Relaxed structures: YB6

In YB6, one B atom in 24 was replaced by C, Al or Ga. All runs used one cell of 28 atoms, in which the atoms and the lattice relaxed.

YB6 (Pm-3m), relaxed in HSE06:
{"group": "Pm-3m", "cell": {"a": 4.082}, "sites": [["B", "6f", 0.1993, 0.5, 0.5], ["Y", "1a", 0, 0, 0]]}

C substituting for B in YB6 (Pm-3m), 1 in 24, relaxed in r2SCAN:
{"group": "I4mm", "cell": {"a": 8.205, "c": 8.066}, "sites": [["B", "2a", 0, 0, 0.1651], ["B", "2a", 0, 0, 0.655], ["B", "2a", 0, 0, 0.8575], ["B", "4b", 0, 0.5, 0.1463], ["B", "4b", 0, 0.5, 0.3455], ["B", "8d", 0, 0.1502, 0.4991], ["B", "8d", 0, 0.1509, 0.0095], ["B", "8d", 0, 0.3487, 0.4945], ["B", "8d", 0, 0.3493, 0.9979], ["C", "2a", 0, 0, 0.3584], ["Y", "8c", 0.2324, 0.2324, 0.7441]]}

C substituting for B in YB6 (Pm-3m), 1 in 24, relaxed in PBEsol:
{"group": "I4mm", "cell": {"a": 8.181, "c": 8.037}, "sites": [["B", "2a", 0, 0, 0.1658], ["B", "2a", 0, 0, 0.6553], ["B", "2a", 0, 0, 0.8578], ["B", "4b", 0, 0.5, 0.146], ["B", "4b", 0, 0.5, 0.3451], ["B", "8d", 0, 0.1502, 0.4992], ["B", "8d", 0, 0.1509, 0.01], ["B", "8d", 0, 0.3487, 0.4945], ["B", "8d", 0, 0.3491, 0.9973], ["C", "2a", 0, 0, 0.3591], ["Y", "8c", 0.2308, 0.2308, 0.744]]}

C substituting for B in YB6 (Pm-3m), 1 in 24, relaxed in HSE06:
{"group": "I4mm", "cell": {"a": 8.191, "c": 8.049}, "sites": [["B", "2a", 0, 0, 0.1656], ["B", "2a", 0, 0, 0.655], ["B", "2a", 0, 0, 0.8579], ["B", "4b", 0, 0.5, 0.146], ["B", "4b", 0, 0.5, 0.3455], ["B", "8d", 0, 0.15, 0.4991], ["B", "8d", 0, 0.1507, 0.0097], ["B", "8d", 0, 0.3489, 0.4945], ["B", "8d", 0, 0.3494, 0.9977], ["C", "2a", 0, 0, 0.3593], ["Y", "8c", 0.2313, 0.2313, 0.7439]]}

Al substituting for B in YB6 (Pm-3m), 1 in 24, relaxed in r2SCAN:
28
Lattice="-4.5329 -4.3978 -4.1276 4.5295 4.3969 -4.1226 4.0455 -3.8911 4.1263" pbc="T T T"
B -0.94 -2.134 -6.174
B 0.755 -1.879 -6.174
B -2.196 -2.22 -4.95
B 2.003 -1.918 -4.94
B 2.401 2.233 -4.901
Y -0.021 -3.837 -4.03
B -2.129 -2.165 -3.318
B 1.872 -1.963 -3.296
B 2.336 2.178 -3.269
B -2.374 -5.064 -2.05
B 1.717 -4.882 -2.047
B -2.044 -3.435 -2.048
B 1.762 -3.243 -2.048
B 3.009 -2.157 -2.05
B -0.969 -2.082 -2.048
B 0.646 -1.89 -2.048
Al 4.855 -1.785 -2.044
B 2.025 -0.738 -2.048
B 6.35 -0.362 -2.045
B 2.314 0.918 -2.046
B 1.875 -1.963 -0.801
Y -0.022 -3.834 -0.061
Y 3.702 -4.119 0.034
Y 8.235 0.281 -0.006
B 2.007 -1.917 0.843
B 2.022 -3.141 2.077
B 3.337 -1.953 2.078
B 5.064 -1.792 2.08

Al substituting for B in YB6 (Pm-3m), 1 in 24, relaxed in PBEsol:
28
Lattice="-4.5705 -4.4353 -4.1069 4.5731 4.4366 -4.111 3.9835 -3.8284 4.1083" pbc="T T T"
B 0.725 -1.839 -6.149
B -2.214 -2.241 -4.929
B 1.977 -1.882 -4.921
B 2.434 2.262 -4.89
Y -0.027 -3.781 -4.041
B -2.137 -2.175 -3.301
B 1.844 -1.937 -3.282
B 2.356 2.195 -3.262
B -2.435 -5.064 -2.038
B 1.625 -4.846 -2.04
B -2.039 -3.446 -2.039
B 1.707 -3.214 -2.04
B 2.98 -2.168 -2.038
B -0.982 -2.079 -2.039
B 0.625 -1.837 -2.039
Al 4.811 -1.722 -2.045
B 2.034 -0.717 -2.04
B 6.304 -0.279 -2.042
B 2.359 0.933 -2.042
B 3.613 2.298 -2.042
B 1.843 -1.937 -0.796
Y 3.59 -4.078 0.011
Y -0.028 -3.782 -0.042
Y 8.158 0.357 0.02
B 1.974 -1.883 0.842
B 1.974 -3.106 2.069
B 3.301 -1.927 2.069
B 5.025 -1.736 2.067

Al substituting for B in YB6 (Pm-3m), 1 in 24, relaxed in HSE06:
28
Lattice="-4.5467 -4.4104 -4.1164 4.5453 4.4119 -4.1163 4.0192 -3.865 4.1177" pbc="T T T"
B 0.746 -1.866 -6.159
B -2.202 -2.225 -4.94
B 1.993 -1.903 -4.93
B 2.411 2.243 -4.897
Y -0.024 -3.815 -4.028
B -2.135 -2.168 -3.307
B 1.861 -1.95 -3.286
B 2.345 2.184 -3.264
B -2.405 -5.064 -2.043
B 1.686 -4.865 -2.043
B -2.056 -3.435 -2.044
B 1.748 -3.227 -2.044
B -0.976 -2.088 -2.044
B 2.994 -2.149 -2.042
B 0.636 -1.879 -2.044
Al 4.832 -1.745 -2.041
B 2.015 -0.729 -2.042
B 6.336 -0.33 -2.042
B 2.323 0.927 -2.043
B 3.597 2.273 -2.044
B 1.861 -1.952 -0.8
Y -0.025 -3.817 -0.062
Y 3.665 -4.101 0.031
Y 8.21 0.311 0.003
B 1.994 -1.906 0.844
B 2.008 -3.125 2.075
B 3.319 -1.935 2.074
B 5.049 -1.76 2.074

Ga substituting for B in YB6 (Pm-3m), 1 in 24, relaxed in r2SCAN:
{"group": "I4mm", "cell": {"a": 8.256, "c": 8.535}, "sites": [["B", "2a", 0, 0, 0.1141], ["B", "2a", 0, 0, 0.6517], ["B", "2a", 0, 0, 0.8401], ["B", "4b", 0, 0.5, 0.1562], ["B", "4b", 0, 0.5, 0.356], ["B", "8d", 0, 0.1518, 0.9835], ["B", "8d", 0, 0.1546, 0.5169], ["B", "8d", 0, 0.35, 0.0009], ["B", "8d", 0, 0.3515, 0.51], ["Ga", "2a", 0, 0, 0.3299], ["Y", "8c", 0.2301, 0.2301, 0.7487]]}

Ga substituting for B in YB6 (Pm-3m), 1 in 24, relaxed in PBEsol:
{"group": "I4mm", "cell": {"a": 8.23, "c": 8.514}, "sites": [["B", "2a", 0, 0, 0.1136], ["B", "2a", 0, 0, 0.6521], ["B", "2a", 0, 0, 0.84], ["B", "4b", 0, 0.5, 0.1566], ["B", "4b", 0, 0.5, 0.356], ["B", "8d", 0, 0.152, 0.9829], ["B", "8d", 0, 0.1544, 0.5177], ["B", "8d", 0, 0.35, 0.0014], ["B", "8d", 0, 0.3514, 0.51], ["Ga", "2a", 0, 0, 0.3294], ["Y", "8c", 0.228, 0.228, 0.748]]}

Ga substituting for B in YB6 (Pm-3m), 1 in 24, relaxed in HSE06:
{"group": "I4mm", "cell": {"a": 8.244, "c": 8.531}, "sites": [["B", "2a", 0, 0, 0.1132], ["B", "2a", 0, 0, 0.6516], ["B", "2a", 0, 0, 0.8399], ["B", "4b", 0, 0.5, 0.1561], ["B", "4b", 0, 0.5, 0.3564], ["B", "8d", 0, 0.1517, 0.983], ["B", "8d", 0, 0.1544, 0.5173], ["B", "8d", 0, 0.3502, 0.0011], ["B", "8d", 0, 0.3517, 0.51], ["Ga", "2a", 0, 0, 0.3294], ["Y", "8c", 0.2284, 0.2284, 0.7488]]}
